Ba2Mg4PbSb3 (P-4m2)

This crystal was derived from BaMg2Pb2 (P4/nmm) by replacing 75% of the Pb by Sb in an ordered pattern.

How was it computed?
Structure relaxed by PBEsol in the program VASP. Relaxed separately: the machine-learned potential PET-OMat-S.

Computing times, on virtual CPUs of a shared server
Method | k-points | One run
PBEsol (VASP) | 7×7×3 | 2.9 min on 1 CPU
r2SCAN+rVV10 (VASP) | 7×7×3 | 6.4 min on 2 CPUs
PET-OMat-S | n/a | under 1 s on 1 CPU
One run is the wall time to compute the 10-atom cell from scratch, at fixed geometry with those k-points, plus any analysis of its bands, orbitals and charges, which differs between methods.

The density of states is a broadened average over interpolated bands, and can be 20% or more from the value at the Fermi level itself.

What does the calculation predict?
Property | Method and value
Formation energy (eV/atom) | PBEsol gives −0.565, PET-OMat-S gives −0.551
Volume per atom (Å³) | PBEsol gives 29.50, PET-OMat-S gives 31.01
Bulk modulus (GPa) | PET-OMat-S gives 35
Density of states within 0.4 eV of E_F (states/eV per atom) | PBEsol gives 0.37

It has no band gap in PBEsol.

What is known of its stability?
At 0 K, PET-OMat-S finds it unstable, with imaginary vibration in a supercell of 40 atoms (down to 27i cm⁻¹).

Where are the atoms?
The crystal is tetragonal (P-4m2). Its primitive cell in fractional coordinates:
a, b, c = 5.187, 5.187, 10.962 Å; α, β, γ = 90°, 90°, 90°
Mg 0 0.5 0.3817
Mg 0.5 0 0.6183
Mg 0 0 0
Mg 0.5 0.5 0
Ba 0.5 0 0.2617
Ba 0 0.5 0.7383
Sb 0 0 0.5
Sb 0.5 0 0.8757
Sb 0 0.5 0.1243
Pb 0.5 0.5 0.5